Relaxed structures: MgSnO2

In MgSnO2, a fraction x of the Mg atoms was replaced by Zn. Every composition used one cell of 12 atoms with 3 of these sites, and the atoms and the lattice relaxed.

MgSnO2 (I4mm), relaxed in r2SCAN:
{"group": "I4mm", "cell": {"a": 3.813, "c": 9.328}, "sites": [["Mg", "2a", 0, 0, 0.4197], ["O", "4b", 0, 0.5, 0.4905], ["Sn", "2a", 0, 0, 0.0992]]}

MgSnO2 (I4mm), relaxed in PBEsol:
{"group": "I4mm", "cell": {"a": 3.825, "c": 9.303}, "sites": [["Mg", "2a", 0, 0, 0.4201], ["O", "4b", 0, 0.5, 0.4901], ["Sn", "2a", 0, 0, 0.0997]]}

Mg2ZnSn3O6 (Fmm2), relaxed in PBEsol:
{"group": "Fmm2", "cell": {"a": 5.392, "b": 16.174, "c": 9.114}, "sites": [["Mg", "8c", 0, 0.1669, 0.4205], ["O", "8b", 0.25, 0.25, 0.492], ["O", "16e", 0.2499, 0.0825, 0.492], ["Sn", "4a", 0, 0, 0.6025], ["Sn", "8c", 0, 0.1655, 0.1024], ["Zn", "4a", 0, 0, 0.8997]]}

MgZn2Sn3O6 (Fmm2), relaxed in PBEsol:
{"group": "Fmm2", "cell": {"a": 5.374, "b": 16.121, "c": 8.972}, "sites": [["Mg", "4a", 0, 0, 0.5884], ["O", "8b", 0.25, 0.25, 0.1602], ["O", "16e", 0.25, 0.0841, 0.1608], ["Sn", "4a", 0, 0, 0.2718], ["Sn", "8c", 0, 0.1679, 0.7712], ["Zn", "8c", 0, 0.1663, 0.0667]]}

ZnSnO2 (I4mm), relaxed in r2SCAN:
{"group": "I4mm", "cell": {"a": 3.783, "c": 8.889}, "sites": [["O", "4b", 0, 0.5, 0.497], ["Sn", "2a", 0, 0, 0.1056], ["Zn", "2a", 0, 0, 0.4005]]}
